Relaxed structures: Pb5S4Se

One point defect at a time was put into Pb5S4Se: Se-on-S antisite (site 2 of 2); Cu interstitial. The perfect cell has 30 atoms. Its lattice was held, and the atoms relaxed.

A neutral Se-on-S antisite (site 2 of 2) in Pb5S4Se (C2/m), 30-atom cell, relaxed in PBEsol (Quantum ESPRESSO):
30
Lattice="-6.2952 3.6345 0 6.2952 3.6345 0 -2.0984 -1.2115 -17.1314" pbc="T T T"
Se 0 0 -15.442
S -2.098 3.634 -15.442
S 2.098 3.635 -15.442
Pb -2.139 1.235 -13.721
Pb 2.139 1.235 -13.721
Pb 0 4.8 -13.721
S -4.215 2.433 -12.042
S 0 2.403 -12.042
S 4.213 2.433 -12.041
Pb 0 0 -10.373
Pb -2.099 3.634 -10.365
Pb 2.098 3.634 -10.365
Se -2.103 1.214 -8.556
Se 2.103 1.214 -8.561
Se 0 4.841 -8.556
Pb -4.196 2.425 -6.747
Pb 0.002 2.423 -6.747
Pb 4.197 2.423 -6.747
S -0.007 -0.004 -5.071
S -2.09 3.63 -5.074
S 2.099 3.645 -5.074
Pb -2.098 1.212 -3.395
Pb 2.098 1.211 -3.388
Pb 0 4.847 -3.395
S -4.197 2.445 -1.713
S 0.019 2.412 -1.713
S 4.178 2.412 -1.714
Pb -2.058 3.612 -0.034
Pb 6.254 3.611 -0.034
Pb 2.098 3.681 -0.034

A neutral Cu interstitial in Pb5S4Se (C2/m), 30-atom cell, relaxed in PBEsol (Quantum ESPRESSO):
31
Lattice="-6.2952 3.6345 0 6.2952 3.6345 0 -2.0984 -1.2115 -17.1314" pbc="T T T"
Pb -2.094 -1.209 -17.125
Pb -4.204 2.425 -17.126
Pb -0.002 2.416 -17.126
S -0.016 -0.009 -15.466
S -2.097 3.649 -15.446
S 2.112 3.629 -15.446
Pb -2.104 1.216 -13.802
Pb 2.099 1.212 -13.803
Pb 0.001 4.839 -13.802
S -4.147 2.397 -12.098
S 4.147 2.394 -12.106
S 0.002 2.479 -12.098
Pb 0.001 0 -10.632
Pb -2.105 3.637 -10.41
Pb 2.097 3.628 -10.41
Se -1.994 1.153 -8.579
Se 1.996 1.152 -8.586
Se 0.001 4.966 -8.579
Cu 0.009 0.005 -7.6
Pb -3.961 2.289 -6.66
Pb 3.968 2.291 -6.669
Pb 0.001 2.694 -6.66
S -0.005 -0.003 -5.218
S -2.096 3.632 -4.945
S 2.098 3.638 -4.945
Pb -2.044 1.18 -3.319
Pb 2.047 1.182 -3.319
Pb 0 4.908 -3.319
S -4.166 2.406 -1.675
S 4.159 2.401 -1.677
S 0.001 2.458 -1.675
